Relaxed structures: AuCoS2

In AuCoS2, one Co atom in 8 was replaced by Rh, Ir or Pb. All runs used one cell of 32 atoms, in which the atoms and the lattice relaxed.

AuCoS2 (P63/mmc), relaxed in r2SCAN+rVV10 (our DFT code):
{"group": "P6_3/mmc", "cell": {"a": 3.334, "c": 13.803}, "sites": [["Au", "2c", "1/3", "2/3", 0.25], ["Co", "2a", 0, 0, 0], ["S", "4f", "1/3", "2/3", 0.0827]]}

AuCoS2 (P63/mmc), relaxed in HSE06 (VASP):
{"group": "P6_3/mmc", "cell": {"a": 3.359, "c": 13.784}, "sites": [["Au", "2d", "1/3", "2/3", 0.75], ["Co", "2a", 0, 0, 0], ["S", "4f", "1/3", "2/3", 0.5825]]}

Rh substituting for Co in AuCoS2 (P63/mmc), 1 in 8, relaxed in r2SCAN (our DFT code):
{"group": "P-3m1", "cell": {"a": 6.764, "c": 13.836}, "sites": [["Au", "2d", "1/3", "2/3", 0.7499], ["Au", "6i", 0.1705, 0.3411, 0.2515], ["Co", "1b", 0, 0, 0.5], ["Co", "3e", 0, 0.5, 0], ["Co", "3f", 0, 0.5, 0.5], ["Rh", "1a", 0, 0, 0], ["S", "2d", "1/3", "2/3", 0.5823], ["S", "2d", "1/3", "2/3", 0.9174], ["S", "6i", 0.1667, 0.3335, 0.4184], ["S", "6i", 0.172, 0.3441, 0.0845]]}

Rh substituting for Co in AuCoS2 (P63/mmc), 1 in 8, relaxed in PBEsol (our DFT code):
{"group": "P-3m1", "cell": {"a": 6.681, "c": 13.709}, "sites": [["Au", "2d", "1/3", "2/3", 0.7498], ["Au", "6i", 0.174, 0.3479, 0.2519], ["Co", "1b", 0, 0, 0.5], ["Co", "3e", 0, 0.5, 0], ["Co", "3f", 0, 0.5, 0.5], ["Rh", "1a", 0, 0, 0], ["S", "2d", "1/3", "2/3", 0.5812], ["S", "2d", "1/3", "2/3", 0.9186], ["S", "6i", 0.1669, 0.3338, 0.4197], ["S", "6i", 0.173, 0.3459, 0.0838]]}

Rh substituting for Co in AuCoS2 (P63/mmc), 1 in 8, relaxed in r2SCAN+rVV10 (our DFT code):
{"group": "P-3m1", "cell": {"a": 6.719, "c": 13.825}, "sites": [["Au", "2d", "1/3", "2/3", 0.7499], ["Au", "6i", 0.1703, 0.3405, 0.2516], ["Co", "1b", 0, 0, 0.5], ["Co", "3e", 0, 0.5, 0], ["Co", "3f", 0, 0.5, 0.5], ["Rh", "1a", 0, 0, 0], ["S", "2d", "1/3", "2/3", 0.5825], ["S", "2d", "1/3", "2/3", 0.9173], ["S", "6i", 0.1667, 0.3334, 0.4182], ["S", "6i", 0.1721, 0.3442, 0.0848]]}

Rh substituting for Co in AuCoS2 (P63/mmc), 1 in 8, relaxed in HSE06 (VASP):
{"group": "P-3m1", "cell": {"a": 6.768, "c": 13.8}, "sites": [["Au", "2d", "1/3", "2/3", 0.7499], ["Au", "6i", 0.1696, 0.3393, 0.2512], ["Co", "1b", 0, 0, 0.5], ["Co", "3e", 0, 0.5, 0], ["Co", "3f", 0, 0.5, 0.5], ["Rh", "1a", 0, 0, 0], ["S", "2d", "1/3", "2/3", 0.5823], ["S", "2d", "1/3", "2/3", 0.9175], ["S", "6i", 0.1667, 0.3334, 0.4183], ["S", "6i", 0.1716, 0.3433, 0.0841]]}

Ir substituting for Co in AuCoS2 (P63/mmc), 1 in 8, relaxed in r2SCAN (our DFT code):
{"group": "P-3m1", "cell": {"a": 6.774, "c": 13.832}, "sites": [["Au", "2d", "1/3", "2/3", 0.7497], ["Au", "6i", 0.1702, 0.3404, 0.2515], ["Co", "1b", 0, 0, 0.5], ["Co", "3e", 0, 0.5, 0], ["Co", "3f", 0, 0.5, 0.5], ["Ir", "1a", 0, 0, 0], ["S", "2d", "1/3", "2/3", 0.5822], ["S", "2d", "1/3", "2/3", 0.9174], ["S", "6i", 0.1667, 0.3334, 0.4185], ["S", "6i", 0.1721, 0.3442, 0.0843]]}

Ir substituting for Co in AuCoS2 (P63/mmc), 1 in 8, relaxed in PBEsol (our DFT code):
{"group": "P-3m1", "cell": {"a": 6.693, "c": 13.705}, "sites": [["Au", "2d", "1/3", "2/3", 0.7497], ["Au", "6i", 0.1736, 0.3471, 0.252], ["Co", "1b", 0, 0, 0.5], ["Co", "3e", 0, 0.5, 0], ["Co", "3f", 0, 0.5, 0.5], ["Ir", "1a", 0, 0, 0], ["S", "2d", "1/3", "2/3", 0.581], ["S", "2d", "1/3", "2/3", 0.9185], ["S", "6i", 0.1669, 0.3338, 0.4199], ["S", "6i", 0.1733, 0.3466, 0.0838]]}

Ir substituting for Co in AuCoS2 (P63/mmc), 1 in 8, relaxed in r2SCAN+rVV10 (our DFT code):
{"group": "P-3m1", "cell": {"a": 6.73, "c": 13.821}, "sites": [["Au", "2d", "1/3", "2/3", 0.7498], ["Au", "6i", 0.17, 0.3399, 0.2516], ["Co", "1b", 0, 0, 0.5], ["Co", "3e", 0, 0.5, 0], ["Co", "3f", 0, 0.5, 0.5], ["Ir", "1a", 0, 0, 0], ["S", "2d", "1/3", "2/3", 0.5824], ["S", "2d", "1/3", "2/3", 0.9172], ["S", "6i", 0.1667, 0.3334, 0.4183], ["S", "6i", 0.1722, 0.3445, 0.0847]]}

Ir substituting for Co in AuCoS2 (P63/mmc), 1 in 8, relaxed in HSE06 (VASP):
{"group": "P-3m1", "cell": {"a": 6.781, "c": 13.797}, "sites": [["Au", "2d", "1/3", "2/3", 0.7498], ["Au", "6i", 0.1698, 0.3396, 0.2514], ["Co", "1b", 0, 0, 0.5], ["Co", "3e", 0, 0.5, 0], ["Co", "3f", 0, 0.5, 0.5], ["Ir", "1a", 0, 0, 0], ["S", "2d", "1/3", "2/3", 0.5822], ["S", "2d", "1/3", "2/3", 0.9175], ["S", "6i", 0.1667, 0.3334, 0.4185], ["S", "6i", 0.172, 0.3441, 0.0841]]}

Pb substituting for Co in AuCoS2 (P63/mmc), 1 in 8, relaxed in r2SCAN (our DFT code):
{"group": "P-3m1", "cell": {"a": 6.886, "c": 13.933}, "sites": [["Au", "2d", "1/3", "2/3", 0.7488], ["Au", "6i", 0.1775, 0.3549, 0.2562], ["Co", "1b", 0, 0, 0.5], ["Co", "3e", 0, 0.5, 0], ["Co", "3f", 0, 0.5, 0.5], ["Pb", "1a", 0, 0, 0], ["S", "2d", "1/3", "2/3", 0.5821], ["S", "2d", "1/3", "2/3", 0.9154], ["S", "6i", 0.167, 0.334, 0.4208], ["S", "6i", 0.1866, 0.3732, 0.0908]]}

Pb substituting for Co in AuCoS2 (P63/mmc), 1 in 8, relaxed in PBEsol (our DFT code):
{"group": "P-3m1", "cell": {"a": 6.804, "c": 13.8}, "sites": [["Au", "2d", "1/3", "2/3", 0.7488], ["Au", "6i", 0.1813, 0.3625, 0.2569], ["Co", "1b", 0, 0, 0.5], ["Co", "3e", 0, 0.5, 0], ["Co", "3f", 0, 0.5, 0.5], ["Pb", "1a", 0, 0, 0], ["S", "2d", "1/3", "2/3", 0.5809], ["S", "2d", "1/3", "2/3", 0.9166], ["S", "6i", 0.1672, 0.3344, 0.4224], ["S", "6i", 0.1885, 0.3769, 0.0905]]}

Pb substituting for Co in AuCoS2 (P63/mmc), 1 in 8, relaxed in r2SCAN+rVV10 (our DFT code):
{"group": "P-3m1", "cell": {"a": 6.835, "c": 13.923}, "sites": [["Au", "2d", "1/3", "2/3", 0.7489], ["Au", "6i", 0.1766, 0.3531, 0.2563], ["Co", "1b", 0, 0, 0.5], ["Co", "3e", 0, 0.5, 0], ["Co", "3f", 0, 0.5, 0.5], ["Pb", "1a", 0, 0, 0], ["S", "2d", "1/3", "2/3", 0.5824], ["S", "2d", "1/3", "2/3", 0.9154], ["S", "6i", 0.1669, 0.3338, 0.4206], ["S", "6i", 0.1865, 0.3729, 0.0912]]}

Pb substituting for Co in AuCoS2 (P63/mmc), 1 in 8, relaxed in HSE06 (VASP):
{"group": "P-3m1", "cell": {"a": 6.891, "c": 13.9}, "sites": [["Au", "2d", "1/3", "2/3", 0.7489], ["Au", "6i", 0.1767, 0.3535, 0.2559], ["Co", "1b", 0, 0, 0.5], ["Co", "3e", 0, 0.5, 0], ["Co", "3f", 0, 0.5, 0.5], ["Pb", "1a", 0, 0, 0], ["S", "2d", "1/3", "2/3", 0.5821], ["S", "2d", "1/3", "2/3", 0.9158], ["S", "6i", 0.167, 0.334, 0.4208], ["S", "6i", 0.1864, 0.3727, 0.0903]]}
